Relaxed structures: Ti2NAs

Films of Ti2NAs with (11-20) faces were cut to different thicknesses. Each has the bulk's composition, and bare surfaces. Indices refer to the conventional cell of the ordered crystal (R3m). The in-plane lattice was held at the bulk's, and all atoms relaxed.

Ti2NAs (R3m), relaxed in r2SCAN:
{"group": "R3m", "cell": {"a": 3.175, "c": 17.627}, "sites": [["As", "3a", 0, 0, 0.5618], ["N", "3a", 0, 0, 0.3917], ["Ti", "3a", 0, 0, 0.7915], ["Ti", "3a", 0, 0, 0.9998]]}

Ti2NAs (R3m), relaxed in PBEsol:
{"group": "R3m", "cell": {"a": 3.137, "c": 17.613}, "sites": [["As", "3a", 0, 0, 0.5616], ["N", "3a", 0, 0, 0.3925], ["Ti", "3a", 0, 0, 0.0001], ["Ti", "3a", 0, 0, 0.7906]]}

Ti2NAs (R3m), relaxed in r2SCAN+D3(BJ):
{"group": "R3m", "cell": {"a": 3.155, "c": 17.549}, "sites": [["As", "3a", 0, 0, 0.4382], ["N", "3a", 0, 0, 0.6082], ["Ti", "3a", 0, 0, 0.0004], ["Ti", "3a", 0, 0, 0.2085]]}

The (11-20) surface of Ti2NAs (R3m), 4.7 Å film, relaxed in r2SCAN:
12
Lattice="6.154 -0.0199 0 -1.6213 5.2552 0 0 0 16.1372" pbc="T T F"
As 4.196 0.561 6.041
Ti -0.769 2.715 6.59
Ti 1.804 1.23 6.668
N -0.408 4.643 6.697
N 0.408 2.022 8.069
As 3.338 2.868 8.069
Ti 1.117 4.311 8.069
Ti 4.326 5.17 8.069
N -0.408 4.643 9.441
Ti 1.804 1.23 9.469
Ti -0.769 2.715 9.547
As 4.196 0.561 10.096

The (11-20) surface of Ti2NAs (R3m), 4.7 Å film, relaxed in PBEsol:
12
Lattice="6.1439 -0.0001 0 -1.6019 5.1923 0 0 0 16.1372" pbc="T T F"
As 4.171 0.55 6.139
Ti -0.75 2.694 6.604
Ti 1.779 1.241 6.681
N -0.381 4.597 6.686
N 0.443 2.026 8.069
As 3.359 2.804 8.069
Ti 1.134 4.241 8.069
Ti 4.337 5.131 8.069
Ti 1.779 1.241 9.457
Ti -0.75 2.694 9.534
N -0.381 4.597 9.451
As 4.171 0.55 9.998

The (11-20) surface of Ti2NAs (R3m), 4.7 Å film, relaxed in r2SCAN+D3(BJ):
12
Lattice="6.1264 -0.0165 0 -1.6112 5.2226 0 0 0 16.1372" pbc="T T F"
As 4.181 0.543 6.033
Ti -0.771 2.698 6.587
Ti 1.801 1.232 6.664
N -0.405 4.619 6.695
N 0.409 2.017 8.069
As 3.326 2.851 8.069
Ti 1.117 4.279 8.069
Ti 4.306 5.151 8.069
N -0.405 4.619 9.442
Ti 1.801 1.232 9.473
Ti -0.771 2.698 9.55
As 4.181 0.543 10.104

The (11-20) surface of Ti2NAs (R3m), 6.3 Å film, relaxed in r2SCAN:
16
Lattice="6.154 -0.0199 0 -1.6213 5.2552 0 0 0 17.7058" pbc="T T F"
As 4.272 0.496 5.992
Ti 1.889 1.214 6.603
Ti -0.831 2.721 6.642
N -0.356 4.635 6.695
Ti 6.02 -0.007 8.024
N 0.401 2.057 8.032
As 3.278 2.954 7.965
Ti 1.018 4.199 8.139
Ti 1.829 1.572 9.567
As 4.089 0.327 9.741
Ti 5.209 2.621 9.681
N -0.41 4.685 9.674
N 0.454 2.007 11.01
Ti -0.021 0.094 11.064
Ti 1.078 3.841 11.103
As 3.461 3.124 11.714

The (11-20) surface of Ti2NAs (R3m), 6.3 Å film, relaxed in PBEsol:
16
Lattice="6.1439 -0.0001 0 -1.6019 5.1923 0 0 0 17.7058" pbc="T T F"
As 4.204 0.469 6.172
Ti 1.83 1.247 6.621
Ti -0.794 2.692 6.654
N -0.345 4.597 6.684
As 3.302 2.905 7.981
Ti 6.042 0.01 8.066
N 0.444 2.045 8.054
Ti 1.039 4.154 8.124
Ti 1.84 1.558 9.582
Ti 5.241 2.606 9.639
As 4.102 0.309 9.725
N -0.357 4.642 9.652
N 0.456 2.001 11.021
Ti 0.007 0.096 11.052
Ti 1.029 3.843 11.085
As 3.403 3.065 11.534

The (11-20) surface of Ti2NAs (R3m), 6.3 Å film, relaxed in r2SCAN+D3(BJ):
16
Lattice="6.1264 -0.0165 0 -1.6112 5.2226 0 0 0 17.7058" pbc="T T F"
As 4.248 0.479 6.002
Ti 1.873 1.221 6.6
Ti -0.824 2.703 6.634
N -0.355 4.61 6.691
Ti 5.995 -0.002 8.032
N 0.403 2.049 8.036
As 3.268 2.932 7.967
Ti 1.021 4.176 8.132
Ti 1.827 1.565 9.574
As 4.074 0.321 9.739
Ti 5.19 2.609 9.674
N -0.403 4.66 9.669
N 0.451 1.999 11.015
Ti -0.018 0.092 11.072
Ti 1.067 3.832 11.106
As 3.442 3.091 11.704

The (11-20) surface of Ti2NAs (R3m), 7.8 Å film, relaxed in r2SCAN:
20
Lattice="6.154 -0.0199 0 -1.6213 5.2552 0 0 0 19.2744" pbc="T T F"
As 4.276 0.517 5.944
Ti 1.898 1.208 6.619
Ti 5.312 2.691 6.633
N -0.364 4.637 6.692
N 0.418 2.041 8.022
As 3.294 2.935 8
Ti 1.039 4.205 8.091
Ti 4.417 5.233 8.05
As 4.087 0.365 9.637
Ti 1.777 1.532 9.637
Ti 5.326 2.616 9.637
N -0.404 4.687 9.637
Ti 1.039 4.205 11.184
Ti 4.417 5.233 11.224
N 0.418 2.041 11.252
As 3.294 2.935 11.274
Ti 5.312 2.691 12.642
N -0.364 4.637 12.582
Ti 1.898 1.208 12.656
As 4.276 0.517 13.331

The (11-20) surface of Ti2NAs (R3m), 7.8 Å film, relaxed in PBEsol:
20
Lattice="6.1439 -0.0001 0 -1.6019 5.1923 0 0 0 19.2744" pbc="T T F"
As 4.211 0.484 6.139
Ti 1.829 1.246 6.635
Ti -0.801 2.683 6.652
N -0.355 4.603 6.694
As 3.315 2.886 8.028
N 0.452 2.038 8.056
Ti 1.062 4.153 8.087
Ti 4.442 5.187 8.086
As 4.085 0.365 9.637
Ti 1.772 1.515 9.637
Ti -0.789 2.607 9.637
N -0.348 4.634 9.637
N 0.452 2.038 11.218
As 3.315 2.886 11.247
Ti 1.062 4.153 11.187
Ti 4.442 5.187 11.189
Ti 1.829 1.246 12.64
Ti -0.801 2.683 12.623
N -0.355 4.603 12.58
As 4.211 0.484 13.135

The (11-20) surface of Ti2NAs (R3m), 7.8 Å film, relaxed in r2SCAN+D3(BJ):
20
Lattice="6.1264 -0.0165 0 -1.6112 5.2226 0 0 0 19.2744" pbc="T T F"
As 4.25 0.495 5.97
Ti 1.878 1.217 6.617
Ti 5.292 2.676 6.628
N -0.363 4.613 6.691
N 0.421 2.035 8.027
As 3.285 2.913 8.006
Ti 1.045 4.18 8.085
Ti 4.4 5.205 8.057
As 4.07 0.363 9.637
Ti 1.772 1.525 9.637
Ti 5.306 2.606 9.637
N -0.395 4.661 9.637
N 0.421 2.035 11.247
Ti 1.045 4.18 11.189
Ti 4.4 5.205 11.218
As 3.285 2.913 11.268
Ti 5.292 2.676 12.646
N -0.363 4.613 12.584
Ti 1.878 1.217 12.657
As 4.25 0.495 13.304

The (11-20) surface of Ti2NAs (R3m), 9.4 Å film, relaxed in r2SCAN:
24
Lattice="6.154 -0.0199 0 -1.6213 5.2552 0 0 0 20.843" pbc="T T F"
As 4.269 0.509 5.98
Ti 1.877 1.212 6.598
Ti -0.799 2.702 6.618
N -0.357 4.633 6.696
As 3.3 2.931 7.948
N 0.42 2.055 8.045
Ti 1.047 4.198 8.097
Ti 4.419 5.228 8.055
Ti 1.796 1.538 9.592
Ti 5.318 2.614 9.644
N -0.392 4.679 9.636
As 4.09 0.349 9.661
Ti 6.129 -0.014 11.199
N 0.419 2.052 11.208
As 3.279 2.976 11.182
Ti 0.985 4.166 11.251
Ti 1.857 1.57 12.746
Ti 5.23 2.601 12.788
N -0.39 4.682 12.798
As 4.111 0.304 12.895
N 0.454 2.006 14.147
Ti 0.012 0.075 14.225
Ti 1.067 3.839 14.245
As 3.459 3.137 14.863

The (11-20) surface of Ti2NAs (R3m), 9.4 Å film, relaxed in PBEsol:
24
Lattice="6.1439 -0.0001 0 -1.6019 5.1923 0 0 0 20.843" pbc="T T F"
As 4.208 0.482 6.166
Ti 1.819 1.243 6.633
Ti -0.773 2.677 6.652
N -0.35 4.597 6.71
As 3.318 2.884 7.989
N 0.451 2.044 8.078
Ti 1.067 4.149 8.104
Ti 4.44 5.185 8.099
Ti 1.79 1.519 9.604
Ti -0.802 2.605 9.646
N -0.346 4.633 9.643
As 4.089 0.352 9.681
Ti -0.001 0.009 11.197
N 0.454 2.037 11.2
As 3.288 2.948 11.162
Ti 0.989 4.115 11.239
Ti 1.868 1.553 12.739
Ti 5.241 2.589 12.744
N -0.35 4.64 12.765
As 4.118 0.288 12.854
N 0.451 2.001 14.133
Ti 0.028 0.081 14.192
Ti 1.018 3.839 14.21
As 3.407 3.078 14.677

The (11-20) surface of Ti2NAs (R3m), 9.4 Å film, relaxed in r2SCAN+D3(BJ):
24
Lattice="6.1264 -0.0165 0 -1.6112 5.2226 0 0 0 20.843" pbc="T T F"
As 4.245 0.49 6
Ti 1.862 1.218 6.601
Ti -0.796 2.685 6.618
N -0.356 4.608 6.698
N 0.422 2.046 8.05
As 3.29 2.909 7.961
Ti 1.051 4.174 8.095
Ti 4.402 5.2 8.065
Ti 1.79 1.53 9.597
Ti 5.297 2.603 9.645
N -0.384 4.655 9.636
As 4.073 0.347 9.666
Ti 6.103 -0.009 11.198
N 0.421 2.043 11.207
As 3.267 2.958 11.177
Ti 0.984 4.142 11.246
Ti 1.856 1.562 12.748
Ti 5.207 2.589 12.778
N -0.384 4.657 12.793
As 4.096 0.298 12.882
N 0.449 1.997 14.145
Ti 0.009 0.074 14.225
Ti 1.056 3.829 14.242
As 3.439 3.101 14.843
